Relaxed structures: VH2

Biaxial strain was applied to VH2 in the (001) plane. Positive strain is tensile. The atoms and the rest of the lattice relaxed, so that the only stress is the imposed one.

VH2 (Fm-3m), relaxed in vdW-DF-cx (SIESTA):
{"group": "Fm-3m", "cell": {"a": 4.179}, "sites": [["H", "8c", 0.25, 0.25, 0.25], ["V", "4a", 0, 0, 0]]}

VH2 (Fm-3m), -0.5% biaxial strain in the (001) plane, relaxed in PBEsol (our DFT code):
{"group": "I4/mmm", "cell": {"a": 2.93, "c": 4.181}, "sites": [["H", "4d", 0, 0.5, 0.25], ["V", "2a", 0, 0, 0]]}

VH2 (Fm-3m), -0.5% biaxial strain in the (001) plane, relaxed in PBE (VASP):
{"group": "I4/mmm", "cell": {"a": 2.964, "c": 4.229}, "sites": [["H", "4d", 0, 0.5, 0.25], ["V", "2a", 0, 0, 0]]}

VH2 (Fm-3m), -0.5% biaxial strain in the (001) plane, relaxed in r2SCAN (our DFT code):
{"group": "I4/mmm", "cell": {"a": 2.946, "c": 4.203}, "sites": [["H", "4d", 0, 0.5, 0.25], ["V", "2a", 0, 0, 0]]}

VH2 (Fm-3m), -1% biaxial strain in the (001) plane, relaxed in PBEsol (our DFT code):
{"group": "I4/mmm", "cell": {"a": 2.915, "c": 4.199}, "sites": [["H", "4d", 0, 0.5, 0.25], ["V", "2a", 0, 0, 0]]}

VH2 (Fm-3m), -1% biaxial strain in the (001) plane, relaxed in PBE (VASP):
{"group": "I4/mmm", "cell": {"a": 2.949, "c": 4.247}, "sites": [["H", "4d", 0, 0.5, 0.25], ["V", "2a", 0, 0, 0]]}

VH2 (Fm-3m), -1% biaxial strain in the (001) plane, relaxed in r2SCAN (our DFT code):
{"group": "I4/mmm", "cell": {"a": 2.931, "c": 4.22}, "sites": [["H", "4d", 0, 0.5, 0.25], ["V", "2a", 0, 0, 0]]}

VH2 (Fm-3m), -1.5% biaxial strain in the (001) plane, relaxed in PBEsol (our DFT code):
{"group": "I4/mmm", "cell": {"a": 2.9, "c": 4.217}, "sites": [["H", "4d", 0, 0.5, 0.25], ["V", "2a", 0, 0, 0]]}

VH2 (Fm-3m), -1.5% biaxial strain in the (001) plane, relaxed in PBE (VASP):
{"group": "I4/mmm", "cell": {"a": 2.934, "c": 4.264}, "sites": [["H", "4d", 0, 0.5, 0.25], ["V", "2a", 0, 0, 0]]}

VH2 (Fm-3m), -1.5% biaxial strain in the (001) plane, relaxed in r2SCAN (our DFT code):
{"group": "I4/mmm", "cell": {"a": 2.916, "c": 4.237}, "sites": [["H", "4d", 0, 0.5, 0.25], ["V", "2a", 0, 0, 0]]}

VH2 (Fm-3m), -1.5% biaxial strain in the (001) plane, relaxed in vdW-DF-cx (SIESTA):
{"group": "I4/mmm", "cell": {"a": 2.911, "c": 4.233}, "sites": [["H", "4d", 0, 0.5, 0.25], ["V", "2a", 0, 0, 0]]}

VH2 (Fm-3m), -1.5% biaxial strain in the (001) plane, other dimensions held, relaxed in PBEsol (our DFT code):
{"group": "I4/mmm", "cell": {"a": 2.9, "c": 4.164}, "sites": [["H", "4d", 0, 0.5, 0.25], ["V", "2a", 0, 0, 0]]}

VH2 (Fm-3m), -1.5% biaxial strain in the (001) plane, other dimensions held, relaxed in PBE (VASP):
{"group": "I4/mmm", "cell": {"a": 2.934, "c": 4.213}, "sites": [["H", "4d", 0, 0.5, 0.25], ["V", "2a", 0, 0, 0]]}

VH2 (Fm-3m), -1.5% biaxial strain in the (001) plane, other dimensions held, relaxed in r2SCAN (our DFT code):
{"group": "I4/mmm", "cell": {"a": 2.916, "c": 4.187}, "sites": [["H", "4d", 0, 0.5, 0.25], ["V", "2a", 0, 0, 0]]}
